Relaxed structures: NdCrO3

In NdCrO3, every Cr atom was replaced by Mn, Co or Ni. Each began in the structure of NdCrO3, and the atoms and the lattice relaxed within its symmetry.

NdCrO3 (Pm-3m), spin-polarized, unstable to distortion according to a learned potential, relaxed in PBEsol (VASP):
{"group": "Pm-3m", "cell": {"a": 3.789}, "sites": [["Cr", "1b", 0.5, 0.5, 0.5], ["Nd", "1a", 0, 0, 0], ["O", "3c", 0, 0.5, 0.5]]}

NdCoO3 (Pm-3m), spin-polarized, unstable to distortion according to a learned potential, relaxed in PBEsol (VASP):
{"group": "Pm-3m", "cell": {"a": 3.713}, "sites": [["Co", "1b", 0.5, 0.5, 0.5], ["Nd", "1a", 0, 0, 0], ["O", "3c", 0, 0.5, 0.5]]}

NdNiO3 (Pm-3m), spin-polarized, not the ground state, unstable to distortion according to a learned potential, relaxed in PBEsol (VASP):
{"group": "Pm-3m", "cell": {"a": 3.733}, "sites": [["Nd", "1a", 0, 0, 0], ["Ni", "1b", 0.5, 0.5, 0.5], ["O", "3c", 0, 0.5, 0.5]]}
